Relaxed structures: TeI4

A uniaxial stress strained TeI4 along [001]. Positive strain is tensile. The atoms and the rest of the lattice relaxed, so that the only stress is the imposed one.

TeI4 (I41/amd), relaxed in r2SCAN+D3(BJ) (VASP):
{"group": "I4_1/amd", "origin": 2, "cell": {"a": 16.987, "c": 11.848}, "sites": [["I", "16h", 0, 0.1208, 0.5042], ["I", "16h", 0, 0.1264, 0.9963], ["I", "32i", 0.1229, 0.0024, 0.2397], ["Te", "16h", 0, 0.111, 0.2292]]}

TeI4 (I41/amd), relaxed in rev-vdW-DF2 (VASP):
{"group": "I4_1/amd", "origin": 2, "cell": {"a": 16.858, "c": 11.73}, "sites": [["I", "16h", 0, 0.1193, 0.5065], ["I", "16h", 0, 0.1261, 0.9914], ["I", "32i", 0.1255, 0.0001, 0.2412], ["Te", "16h", 0, 0.1104, 0.2291]]}

TeI4 (I41/amd), +0.75% uniaxial strain along [001], relaxed in r2SCAN+D3(BJ) (VASP):
{"group": "I4_1/amd", "origin": 2, "cell": {"a": 16.953, "c": 11.938}, "sites": [["I", "16h", 0, 0.1205, 0.5029], ["I", "16h", 0, 0.1262, 0.9983], ["I", "32i", 0.1229, 0.0018, 0.2399], ["Te", "16h", 0, 0.1108, 0.2296]]}

TeI4 (I41/amd), +0.75% uniaxial strain along [001], relaxed in rev-vdW-DF2 (VASP):
{"group": "I4_1/amd", "origin": 2, "cell": {"a": 16.829, "c": 11.818}, "sites": [["I", "16h", 0, 0.119, 0.5051], ["I", "16h", 0, 0.126, 0.9933], ["I", "32i", 0.1255, 0.0004, 0.7588], ["Te", "16h", 0, 0.1103, 0.2293]]}

TeI4 (I41/amd), +1.5% uniaxial strain along [001], relaxed in r2SCAN+D3(BJ) (VASP):
{"group": "I4_1/amd", "origin": 2, "cell": {"a": 16.925, "c": 12.027}, "sites": [["I", "16h", 0, 0.1203, 0.5017], ["I", "16h", 0, 0.1261, 0.0004], ["I", "32i", 0.1229, 0.0012, 0.2401], ["Te", "16h", 0, 0.1106, 0.23]]}

TeI4 (I41/amd), +1.5% uniaxial strain along [001], relaxed in rev-vdW-DF2 (VASP):
{"group": "I4_1/amd", "origin": 2, "cell": {"a": 16.799, "c": 11.906}, "sites": [["I", "16h", 0, 0.1188, 0.5038], ["I", "16h", 0, 0.1259, 0.9952], ["I", "32i", 0.1254, 0.0009, 0.7587], ["Te", "16h", 0, 0.1101, 0.2296]]}

TeI4 (I41/amd), +2.25% uniaxial strain along [001], relaxed in r2SCAN+D3(BJ) (VASP):
{"group": "I4_1/amd", "origin": 2, "cell": {"a": 16.897, "c": 12.116}, "sites": [["I", "16h", 0, 0.1201, 0.5006], ["I", "16h", 0, 0.1259, 0.0025], ["I", "32i", 0.1229, 0.0007, 0.2403], ["Te", "16h", 0, 0.1104, 0.2305]]}

TeI4 (I41/amd), +2.25% uniaxial strain along [001], relaxed in rev-vdW-DF2 (VASP):
{"group": "I4_1/amd", "origin": 2, "cell": {"a": 16.773, "c": 11.994}, "sites": [["I", "16h", 0, 0.1186, 0.5026], ["I", "16h", 0, 0.1258, 0.9972], ["I", "32i", 0.1254, 0.0014, 0.7586], ["Te", "16h", 0, 0.1099, 0.23]]}

TeI4 (I41/amd), +2.25% uniaxial strain along [001], other dimensions held, relaxed in r2SCAN+D3(BJ) (VASP):
{"group": "I4_1/amd", "origin": 2, "cell": {"a": 16.986, "c": 12.116}, "sites": [["I", "16h", 0, 0.1208, 0.5006], ["I", "16h", 0, 0.1261, 0.0024], ["I", "32i", 0.1224, 0.0016, 0.2402], ["Te", "16h", 0, 0.1107, 0.2304]]}

TeI4 (I41/amd), +2.25% uniaxial strain along [001], other dimensions held, relaxed in rev-vdW-DF2 (VASP):
{"group": "I4_1/amd", "origin": 2, "cell": {"a": 16.858, "c": 11.994}, "sites": [["I", "16h", 0, 0.1193, 0.5026], ["I", "16h", 0, 0.1259, 0.9971], ["I", "32i", 0.1249, 0.0006, 0.7588], ["Te", "16h", 0, 0.1102, 0.2299]]}
